Relaxed structures: HfCoSi

One point defect at a time was put into HfCoSi: Si-on-Co antisite; Hf vacancy; Si interstitial. The perfect cell has 24 atoms. Its lattice was held, and the atoms relaxed.

HfCoSi (P4/nmm), relaxed in r2SCAN+rVV10:
{"group": "P4/nmm", "origin": 2, "cell": {"a": 3.696, "c": 6.306}, "sites": [["Co", "2a", 0.25, 0.75, 0], ["Hf", "2c", 0.25, 0.25, 0.3314], ["Si", "2c", 0.25, 0.25, 0.782]]}

A neutral Si-on-Co antisite in HfCoSi (P4/nmm), 24-atom cell, relaxed in r2SCAN:
{"group": "I-4m2", "cell": {"a": 7.411, "c": 12.639}, "sites": [["Co", "2b", 0, 0, 0.5], ["Co", "4f", 0, 0.5, 0.0027], ["Co", "8g", 0.2429, 0.2429, 0], ["Hf", "8i", 0, 0.2432, 0.3359], ["Hf", "8i", 0, 0.253, 0.8294], ["Si", "2a", 0, 0, 0], ["Si", "8i", 0, 0.2537, 0.6056], ["Si", "8i", 0, 0.2571, 0.1179]]}

A neutral Si-on-Co antisite in HfCoSi (P4/nmm), 24-atom cell, relaxed in PBEsol:
{"group": "I-4m2", "cell": {"a": 7.38, "c": 12.586}, "sites": [["Co", "2b", 0, 0, 0.5], ["Co", "4f", 0, 0.5, 0.0025], ["Co", "8g", 0.2425, 0.2425, 0], ["Hf", "8i", 0, 0.2431, 0.3359], ["Hf", "8i", 0, 0.2528, 0.8291], ["Si", "2a", 0, 0, 0], ["Si", "8i", 0, 0.2537, 0.6064], ["Si", "8i", 0, 0.2575, 0.1189]]}

A neutral Si-on-Co antisite in HfCoSi (P4/nmm), 24-atom cell, relaxed in r2SCAN+rVV10:
{"group": "I-4m2", "cell": {"a": 7.392, "c": 12.611}, "sites": [["Co", "2b", 0, 0, 0.5], ["Co", "4f", 0, 0.5, 0.0027], ["Co", "8g", 0.243, 0.243, 0], ["Hf", "8i", 0, 0.2432, 0.3357], ["Hf", "8i", 0, 0.253, 0.8292], ["Si", "2a", 0, 0, 0], ["Si", "8i", 0, 0.2537, 0.6058], ["Si", "8i", 0, 0.2572, 0.118]]}

A neutral Hf vacancy in HfCoSi (P4/nmm), 24-atom cell, relaxed in r2SCAN:
{"group": "I4mm", "cell": {"a": 7.411, "c": 12.639}, "sites": [["Co", "8d", 0, 0.2508, 0.5028], ["Co", "8d", 0, 0.2513, 0.9964], ["Hf", "2a", 0, 0, 0.6619], ["Hf", "4b", 0, 0.5, 0.1631], ["Hf", "8c", 0.2464, 0.2464, 0.3349], ["Si", "2a", 0, 0, 0.3995], ["Si", "2a", 0, 0, 0.8879], ["Si", "4b", 0, 0.5, 0.3917], ["Si", "8c", 0.2397, 0.2397, 0.1096]]}

A neutral Hf vacancy in HfCoSi (P4/nmm), 24-atom cell, relaxed in PBEsol:
{"group": "I4mm", "cell": {"a": 7.38, "c": 12.586}, "sites": [["Co", "8d", 0, 0.2507, 0.9963], ["Co", "8d", 0, 0.2511, 0.503], ["Hf", "2a", 0, 0, 0.6623], ["Hf", "4b", 0, 0.5, 0.1642], ["Hf", "8c", 0.2462, 0.2462, 0.3343], ["Si", "2a", 0, 0, 0.3989], ["Si", "2a", 0, 0, 0.8864], ["Si", "4b", 0, 0.5, 0.3911], ["Si", "8c", 0.2395, 0.2395, 0.1103]]}

A neutral Hf vacancy in HfCoSi (P4/nmm), 24-atom cell, relaxed in r2SCAN+rVV10:
{"group": "I4mm", "cell": {"a": 7.392, "c": 12.611}, "sites": [["Co", "8d", 0, 0.2508, 0.5029], ["Co", "8d", 0, 0.2511, 0.9964], ["Hf", "2a", 0, 0, 0.6619], ["Hf", "4b", 0, 0.5, 0.1633], ["Hf", "8c", 0.2463, 0.2463, 0.3348], ["Si", "2a", 0, 0, 0.3992], ["Si", "2a", 0, 0, 0.8875], ["Si", "4b", 0, 0.5, 0.3916], ["Si", "8c", 0.2393, 0.2393, 0.1098]]}

A neutral Si interstitial in HfCoSi (P4/nmm), 24-atom cell, relaxed in r2SCAN:
{"group": "I-4m2", "cell": {"a": 7.411, "c": 12.639}, "sites": [["Co", "2a", 0, 0, 0], ["Co", "2b", 0, 0, 0.5], ["Co", "4f", 0, 0.5, 0.0112], ["Co", "8g", 0.2483, 0.2483, 0.5], ["Hf", "8i", 0, 0.2144, 0.1575], ["Hf", "8i", 0, 0.2447, 0.6689], ["Si", "2c", 0, 0.5, 0.25], ["Si", "8i", 0, 0.2461, 0.3879], ["Si", "8i", 0, 0.2688, 0.8951]]}

A neutral Si interstitial in HfCoSi (P4/nmm), 24-atom cell, relaxed in PBEsol:
{"group": "I-4m2", "cell": {"a": 7.38, "c": 12.586}, "sites": [["Co", "2a", 0, 0, 0], ["Co", "2b", 0, 0, 0.5], ["Co", "4f", 0, 0.5, 0.0116], ["Co", "8g", 0.2481, 0.2481, 0.5], ["Hf", "8i", 0, 0.2137, 0.1578], ["Hf", "8i", 0, 0.2449, 0.6693], ["Si", "2c", 0, 0.5, 0.25], ["Si", "8i", 0, 0.246, 0.3872], ["Si", "8i", 0, 0.2692, 0.8946]]}

A neutral Si interstitial in HfCoSi (P4/nmm), 24-atom cell, relaxed in r2SCAN+rVV10:
{"group": "I-4m2", "cell": {"a": 7.392, "c": 12.611}, "sites": [["Co", "2a", 0, 0, 0], ["Co", "2b", 0, 0, 0.5], ["Co", "4f", 0, 0.5, 0.0113], ["Co", "8g", 0.2482, 0.2482, 0.5], ["Hf", "8i", 0, 0.2144, 0.1575], ["Hf", "8i", 0, 0.2448, 0.6691], ["Si", "2c", 0, 0.5, 0.25], ["Si", "8i", 0, 0.2461, 0.3877], ["Si", "8i", 0, 0.2689, 0.895]]}
